Relaxed structures: ScGaN2

Biaxial strain was applied to ScGaN2 in the (0001) plane. Positive strain is tensile. Indices refer to the conventional cell of the ordered crystal (R-3m). On the cubic axes of the simpler crystal in which Sc and Ga aren't told apart, (0001) is of the type {111}. The atoms and the rest of the lattice relaxed, so that the only stress is the imposed one.

ScGaN2 (R-3m), -1% biaxial strain in the (0001) plane, relaxed in PBEsol (Quantum ESPRESSO):
{"group": "R-3m", "cell": {"a": 3.074, "c": 14.824}, "sites": [["Ga", "3a", 0, 0, 0], ["N", "6c", 0, 0, 0.2532], ["Sc", "3b", 0, 0, 0.5]]}

ScGaN2 (R-3m), +1% biaxial strain in the (0001) plane, relaxed in PBEsol (Quantum ESPRESSO):
{"group": "R-3m", "cell": {"a": 3.136, "c": 14.681}, "sites": [["Ga", "3a", 0, 0, 0], ["N", "6c", 0, 0, 0.2529], ["Sc", "3b", 0, 0, 0.5]]}

ScGaN2 (R-3m), +2% biaxial strain in the (0001) plane, relaxed in PBEsol (Quantum ESPRESSO):
{"group": "R-3m", "cell": {"a": 3.167, "c": 14.611}, "sites": [["Ga", "3a", 0, 0, 0], ["N", "6c", 0, 0, 0.2527], ["Sc", "3b", 0, 0, 0.5]]}

ScGaN2 (R-3m), +2% biaxial strain in the (0001) plane, relaxed in PBE (VASP):
{"group": "R-3m", "cell": {"a": 3.205, "c": 14.819}, "sites": [["Ga", "3a", 0, 0, 0], ["N", "6c", 0, 0, 0.2526], ["Sc", "3b", 0, 0, 0.5]]}

ScGaN2 (R-3m), +2% biaxial strain in the (0001) plane, other dimensions held, relaxed in PBEsol (Quantum ESPRESSO):
{"group": "R-3m", "cell": {"a": 3.167, "c": 14.752}, "sites": [["Ga", "3a", 0, 0, 0], ["N", "6c", 0, 0, 0.2527], ["Sc", "3b", 0, 0, 0.5]]}

ScGaN2 (R-3m), +2% biaxial strain in the (0001) plane, other dimensions held, relaxed in PBE (VASP):
{"group": "R-3m", "cell": {"a": 3.205, "c": 14.95}, "sites": [["Ga", "3a", 0, 0, 0], ["N", "6c", 0, 0, 0.2526], ["Sc", "3b", 0, 0, 0.5]]}
